Relaxed structures: SrNb2O6

In SrNb2O6, every Sr atom was replaced by Ba or Pb. Each began in the structure of SrNb2O6, and the atoms and the lattice relaxed within its symmetry.

SrNb2O6 (C2/m), relaxed in HSE06 (VASP):
{"group": "C2/m", "cell": {"a": 9.99, "b": 3.857, "c": 7.551, "beta": 114.7}, "sites": [["Nb", "4i", 0.1772, 0, 0.6193], ["O", "4i", 0.0166, 0, 0.6767], ["O", "4i", 0.1741, 0.5, 0.1417], ["O", "4i", 0.2, 0.5, 0.5647], ["Sr", "2a", 0, 0, 0]]}

SrNb2O6 (C2/m), relaxed in SOGGA (VASP):
{"group": "C2/m", "cell": {"a": 9.934, "b": 3.853, "c": 7.504, "beta": 114.84}, "sites": [["Nb", "4i", 0.1771, 0, 0.6194], ["O", "4i", 0.0143, 0, 0.6772], ["O", "4i", 0.1724, 0.5, 0.1373], ["O", "4i", 0.1997, 0.5, 0.5651], ["Sr", "2a", 0, 0, 0]]}

SrNb2O6 (C2/m), relaxed in AM05 (SIESTA):
{"group": "C2/m", "cell": {"a": 9.988, "b": 3.873, "c": 7.563, "beta": 114.93}, "sites": [["Nb", "4i", 0.1768, 0, 0.6186], ["O", "4i", 0.0144, 0, 0.6765], ["O", "4i", 0.1727, 0.5, 0.1381], ["O", "4i", 0.2003, 0.5, 0.5653], ["Sr", "2a", 0, 0, 0]]}

BaNb2O6 (C2/m), relaxed in SOGGA (VASP):
{"group": "C2/m", "cell": {"a": 9.865, "b": 3.893, "c": 7.781, "beta": 112.51}, "sites": [["Ba", "2a", 0, 0, 0], ["Nb", "4i", 0.1745, 0, 0.6129], ["O", "4i", 0.0083, 0, 0.6666], ["O", "4i", 0.1865, 0.5, 0.1531], ["O", "4i", 0.198, 0.5, 0.563]]}

BaNb2O6 (C2/m), relaxed in AM05 (SIESTA):
{"group": "C2/m", "cell": {"a": 9.921, "b": 3.919, "c": 7.844, "beta": 112.59}, "sites": [["Ba", "2a", 0, 0, 0], ["Nb", "4i", 0.1743, 0, 0.612], ["O", "4i", 0.0083, 0, 0.6656], ["O", "4i", 0.1873, 0.5, 0.1538], ["O", "4i", 0.1988, 0.5, 0.5633]]}

PbNb2O6 (C2/m), relaxed in HSE06 (VASP):
{"group": "C2/m", "cell": {"a": 10.006, "b": 3.85, "c": 7.591, "beta": 114.02}, "sites": [["Nb", "4i", 0.1763, 0, 0.6178], ["O", "4i", 0.0146, 0, 0.674], ["O", "4i", 0.1782, 0.5, 0.1442], ["O", "4i", 0.1996, 0.5, 0.5635], ["Pb", "2a", 0, 0, 0]]}

PbNb2O6 (C2/m), relaxed in SOGGA (VASP):
{"group": "C2/m", "cell": {"a": 9.962, "b": 3.841, "c": 7.521, "beta": 114.23}, "sites": [["Nb", "4i", 0.1761, 0, 0.6185], ["O", "4i", 0.0122, 0, 0.6747], ["O", "4i", 0.1767, 0.5, 0.138], ["O", "4i", 0.1998, 0.5, 0.5643], ["Pb", "2a", 0, 0, 0]]}

PbNb2O6 (C2/m), relaxed in AM05 (SIESTA):
{"group": "C2/m", "cell": {"a": 10.007, "b": 3.862, "c": 7.604, "beta": 114.04}, "sites": [["Nb", "4i", 0.1757, 0, 0.6173], ["O", "4i", 0.0115, 0, 0.6729], ["O", "4i", 0.1783, 0.5, 0.1404], ["O", "4i", 0.2, 0.5, 0.564], ["Pb", "2a", 0, 0, 0]]}

BaNb2O6 (C2/m), held on the lattice of SrNb2O6, relaxed in HSE06 (VASP):
{"group": "C2/m", "cell": {"a": 9.99, "b": 3.857, "c": 7.551, "beta": 114.7}, "sites": [["Ba", "2a", 0, 0, 0], ["Nb", "4i", 0.1742, 0, 0.6148], ["O", "4i", 0.0118, 0, 0.6694], ["O", "4i", 0.1878, 0.5, 0.1404], ["O", "4i", 0.2013, 0.5, 0.565]]}

BaNb2O6 (C2/m), held on the lattice of SrNb2O6, relaxed in PBEsol (VASP):
{"group": "C2/m", "cell": {"a": 9.962, "b": 3.856, "c": 7.514, "beta": 114.85}, "sites": [["Ba", "2a", 0, 0, 0], ["Nb", "4i", 0.1747, 0, 0.6162], ["O", "4i", 0.0104, 0, 0.6702], ["O", "4i", 0.1862, 0.5, 0.1343], ["O", "4i", 0.2021, 0.5, 0.5668]]}

BaNb2O6 (C2/m), held on the lattice of SrNb2O6, relaxed in r2SCAN (VASP):
{"group": "C2/m", "cell": {"a": 9.994, "b": 3.868, "c": 7.546, "beta": 114.54}, "sites": [["Ba", "2a", 0, 0, 0], ["Nb", "4i", 0.1746, 0, 0.6171], ["O", "4i", 0.0101, 0, 0.6693], ["O", "4i", 0.1888, 0.5, 0.1352], ["O", "4i", 0.2019, 0.5, 0.5668]]}

BaNb2O6 (C2/m), held on the lattice of SrNb2O6, relaxed in SOGGA (VASP):
{"group": "C2/m", "cell": {"a": 9.934, "b": 3.853, "c": 7.504, "beta": 114.84}, "sites": [["Ba", "2a", 0, 0, 0], ["Nb", "4i", 0.1748, 0, 0.6162], ["O", "4i", 0.0102, 0, 0.6701], ["O", "4i", 0.1861, 0.5, 0.1341], ["O", "4i", 0.2022, 0.5, 0.567]]}

BaNb2O6 (C2/m), held on the lattice of SrNb2O6, relaxed in AM05 (SIESTA):
{"group": "C2/m", "cell": {"a": 9.989, "b": 3.873, "c": 7.562, "beta": 114.94}, "sites": [["Ba", "2a", 0, 0, 0], ["Nb", "4i", 0.1744, 0, 0.6152], ["O", "4i", 0.0101, 0, 0.6694], ["O", "4i", 0.187, 0.5, 0.1351], ["O", "4i", 0.2026, 0.5, 0.5668]]}
